Relaxed structures: Ba2Mg2Sb2O

One point defect at a time was put into Ba2Mg2Sb2O: Mg-on-Sb antisite; Ba vacancy (6-fold site); Ba vacancy (3-fold site). The perfect cell has 42 atoms. Its lattice was held, and the atoms relaxed.

Ba2Mg2Sb2O (P63/mmc), relaxed in PBEsol (VASP):
{"group": "P6_3/mmc", "cell": {"a": 4.748, "c": 19.923}, "sites": [["Ba", "2a", 0, 0, 0], ["Ba", "2b", 0, 0, 0.25], ["Mg", "4f", "1/3", "2/3", 0.1512], ["O", "2c", "1/3", "2/3", 0.25], ["Sb", "4f", "1/3", "2/3", 0.6099]]}

A neutral Ba vacancy (6-fold site) in Ba2Mg2Sb2O (P63/mmc), 42-atom cell, spin-polarized, relaxed in PBEsol (VASP):
{"group": "P-31m", "cell": {"a": 8.223, "c": 19.923}, "sites": [["Ba", "1b", 0, 0, 0.5], ["Ba", "2c", "1/3", "2/3", 0], ["Ba", "2d", "1/3", "2/3", 0.5], ["Ba", "2e", 0, 0, 0.2483], ["Ba", "4h", "1/3", "2/3", 0.2473], ["Mg", "6k", 0, 0.3298, 0.1496], ["Mg", "6k", 0, 0.3334, 0.3476], ["O", "6k", 0, 0.331, 0.2492], ["Sb", "6k", 0, 0.3334, 0.6101], ["Sb", "6k", 0, 0.3362, 0.8897]]}

A neutral Ba vacancy (3-fold site) in Ba2Mg2Sb2O (P63/mmc), 42-atom cell, spin-polarized, relaxed in PBEsol (VASP):
{"group": "P-62m", "cell": {"a": 8.223, "c": 19.923}, "sites": [["Ba", "1b", 0, 0, 0.5], ["Ba", "2c", "1/3", "2/3", 0], ["Ba", "2d", "1/3", "2/3", 0.5], ["Ba", "2e", 0, 0, 0.2489], ["Ba", "4h", "1/3", "2/3", 0.2496], ["Mg", "6i", 0, 0.296, 0.0918], ["Mg", "6i", 0, 0.6664, 0.4013], ["O", "3f", 0, 0.3617, 0], ["O", "3g", 0, 0.6662, 0.5], ["Sb", "6i", 0, 0.3328, 0.3607], ["Sb", "6i", 0, 0.6551, 0.1437]]}

A neutral Ba vacancy (3-fold site) in Ba2Mg2Sb2O (P63/mmc), 42-atom cell, spin-polarized, relaxed in r2SCAN (VASP):
{"group": "P-62m", "cell": {"a": 8.297, "c": 20.21}, "sites": [["Ba", "1b", 0, 0, 0.5], ["Ba", "2c", "1/3", "2/3", 0], ["Ba", "2d", "1/3", "2/3", 0.5], ["Ba", "2e", 0, 0, 0.2502], ["Ba", "4h", "1/3", "2/3", 0.2495], ["Mg", "6i", 0, 0.2927, 0.0899], ["Mg", "6i", 0, 0.6665, 0.4031], ["O", "3f", 0, 0.358, 0], ["O", "3g", 0, 0.6663, 0.5], ["Sb", "6i", 0, 0.333, 0.3627], ["Sb", "6i", 0, 0.6577, 0.1417]]}
